Relaxed structures: InAs

A uniaxial stress strained InAs along [110]. Positive strain is tensile. The atoms and the rest of the lattice relaxed, so that the only stress is the imposed one.

InAs (Fm-3m), relaxed in r2SCAN+D3(BJ) (our DFT code):
{"group": "Fm-3m", "cell": {"a": 5.648}, "sites": [["As", "4b", 0, 0, 0.5], ["In", "4a", 0, 0, 0]]}

InAs (Fm-3m), relaxed in optB88-vdW (CP2K):
{"group": "Fm-3m", "cell": {"a": 5.799}, "sites": [["As", "4b", 0, 0, 0.5], ["In", "4a", 0, 0, 0]]}

InAs (Fm-3m), -1.5% uniaxial strain along [110], relaxed in r2SCAN (our DFT code):
{"group": "Immm", "cell": {"a": 3.958, "b": 4.05, "c": 5.69}, "sites": [["As", "2c", 0, 0, 0.5], ["In", "2a", 0, 0, 0]]}

InAs (Fm-3m), -1.5% uniaxial strain along [110], relaxed in OFR2 (VASP):
{"group": "Immm", "cell": {"a": 3.935, "b": 4.028, "c": 5.656}, "sites": [["As", "2c", 0, 0, 0.5], ["In", "2a", 0, 0, 0]]}

InAs (Fm-3m), -1.5% uniaxial strain along [110], relaxed in r2SCAN+D3(BJ) (our DFT code):
{"group": "Immm", "cell": {"a": 3.934, "b": 4.027, "c": 5.653}, "sites": [["As", "2c", 0, 0, 0.5], ["In", "2a", 0, 0, 0]]}

InAs (Fm-3m), -1.5% uniaxial strain along [110], relaxed in HSE06 (our DFT code):
{"group": "Immm", "cell": {"a": 3.954, "b": 4.045, "c": 5.688}, "sites": [["As", "2c", 0, 0, 0.5], ["In", "2a", 0, 0, 0]]}

InAs (Fm-3m), -3% uniaxial strain along [110], relaxed in r2SCAN (our DFT code):
{"group": "Immm", "cell": {"a": 3.898, "b": 4.088, "c": 5.692}, "sites": [["As", "2c", 0, 0, 0.5], ["In", "2a", 0, 0, 0]]}

InAs (Fm-3m), -3% uniaxial strain along [110], relaxed in PBEsol (our DFT code):
{"group": "Immm", "cell": {"a": 3.875, "b": 4.077, "c": 5.651}, "sites": [["As", "2c", 0, 0, 0.5], ["In", "2a", 0, 0, 0]]}

InAs (Fm-3m), -3% uniaxial strain along [110], relaxed in OFR2 (VASP):
{"group": "Immm", "cell": {"a": 3.875, "b": 4.065, "c": 5.654}, "sites": [["As", "2c", 0, 0, 0.5], ["In", "2a", 0, 0, 0]]}

InAs (Fm-3m), -3% uniaxial strain along [110], relaxed in r2SCAN+D3(BJ) (our DFT code):
{"group": "Immm", "cell": {"a": 3.874, "b": 4.066, "c": 5.654}, "sites": [["As", "2c", 0, 0, 0.5], ["In", "2a", 0, 0, 0]]}

InAs (Fm-3m), -3% uniaxial strain along [110], relaxed in HSE06 (our DFT code):
{"group": "Immm", "cell": {"a": 3.894, "b": 4.091, "c": 5.688}, "sites": [["As", "2c", 0, 0, 0.5], ["In", "2a", 0, 0, 0]]}

InAs (Fm-3m), -3% uniaxial strain along [110], relaxed in HISS (our DFT code):
{"group": "Immm", "cell": {"a": 3.874, "b": 4.071, "c": 5.653}, "sites": [["As", "2c", 0, 0, 0.5], ["In", "2a", 0, 0, 0]]}

InAs (Fm-3m), -3% uniaxial strain along [110], relaxed in optB88-vdW (CP2K):
{"group": "Immm", "cell": {"a": 3.978, "b": 4.179, "c": 5.808}, "sites": [["As", "2c", 0, 0, 0.5], ["In", "2a", 0, 0, 0]]}

InAs (Fm-3m), -4.5% uniaxial strain along [110], relaxed in r2SCAN (our DFT code):
{"group": "Immm", "cell": {"a": 3.838, "b": 4.132, "c": 5.692}, "sites": [["As", "2c", 0, 0, 0.5], ["In", "2a", 0, 0, 0]]}

InAs (Fm-3m), -4.5% uniaxial strain along [110], relaxed in PBEsol (our DFT code):
{"group": "Immm", "cell": {"a": 3.816, "b": 4.131, "c": 5.645}, "sites": [["As", "2c", 0, 0, 0.5], ["In", "2a", 0, 0, 0]]}

InAs (Fm-3m), -4.5% uniaxial strain along [110], relaxed in OFR2 (VASP):
{"group": "Immm", "cell": {"a": 3.815, "b": 4.112, "c": 5.65}, "sites": [["As", "2c", 0, 0, 0.5], ["In", "2a", 0, 0, 0]]}

InAs (Fm-3m), -4.5% uniaxial strain along [110], relaxed in r2SCAN+D3(BJ) (our DFT code):
{"group": "Immm", "cell": {"a": 3.814, "b": 4.109, "c": 5.655}, "sites": [["As", "2c", 0, 0, 0.5], ["In", "2a", 0, 0, 0]]}

InAs (Fm-3m), -4.5% uniaxial strain along [110], relaxed in HSE06 (our DFT code):
{"group": "Immm", "cell": {"a": 3.834, "b": 4.126, "c": 5.69}, "sites": [["As", "2c", 0, 0, 0.5], ["In", "2a", 0, 0, 0]]}

InAs (Fm-3m), -4.5% uniaxial strain along [110], relaxed in HISS (our DFT code):
{"group": "Immm", "cell": {"a": 3.814, "b": 4.108, "c": 5.655}, "sites": [["As", "2c", 0, 0, 0.5], ["In", "2a", 0, 0, 0]]}

InAs (Fm-3m), -4.5% uniaxial strain along [110], relaxed in optB88-vdW (CP2K):
{"group": "Immm", "cell": {"a": 3.916, "b": 4.228, "c": 5.807}, "sites": [["As", "2c", 0, 0, 0.5], ["In", "2a", 0, 0, 0]]}

InAs (Fm-3m), -4.5% uniaxial strain along [110], other dimensions held, relaxed in r2SCAN (our DFT code):
{"group": "Immm", "cell": {"a": 3.838, "b": 4.019, "c": 5.683}, "sites": [["As", "2c", 0, 0, 0.5], ["In", "2a", 0, 0, 0]]}

InAs (Fm-3m), -4.5% uniaxial strain along [110], other dimensions held, relaxed in PBEsol (our DFT code):
{"group": "Immm", "cell": {"a": 3.816, "b": 3.995, "c": 5.65}, "sites": [["As", "2c", 0, 0, 0.5], ["In", "2a", 0, 0, 0]]}

InAs (Fm-3m), -4.5% uniaxial strain along [110], other dimensions held, relaxed in OFR2 (VASP):
{"group": "Immm", "cell": {"a": 3.815, "b": 3.995, "c": 5.65}, "sites": [["As", "2c", 0, 0, 0.5], ["In", "2a", 0, 0, 0]]}

InAs (Fm-3m), -4.5% uniaxial strain along [110], other dimensions held, relaxed in r2SCAN+D3(BJ) (our DFT code):
{"group": "Immm", "cell": {"a": 3.814, "b": 3.994, "c": 5.648}, "sites": [["As", "2c", 0, 0, 0.5], ["In", "2a", 0, 0, 0]]}

InAs (Fm-3m), -4.5% uniaxial strain along [110], other dimensions held, relaxed in HSE06 (our DFT code):
{"group": "Immm", "cell": {"a": 3.834, "b": 4.014, "c": 5.677}, "sites": [["As", "2c", 0, 0, 0.5], ["In", "2a", 0, 0, 0]]}

InAs (Fm-3m), -4.5% uniaxial strain along [110], other dimensions held, relaxed in HISS (our DFT code):
{"group": "Immm", "cell": {"a": 3.814, "b": 3.993, "c": 5.648}, "sites": [["As", "2c", 0, 0, 0.5], ["In", "2a", 0, 0, 0]]}

InAs (Fm-3m), -4.5% uniaxial strain along [110], other dimensions held, relaxed in optB88-vdW (CP2K):
{"group": "Immm", "cell": {"a": 3.916, "b": 4.101, "c": 5.799}, "sites": [["As", "2c", 0, 0, 0.5], ["In", "2a", 0, 0, 0]]}
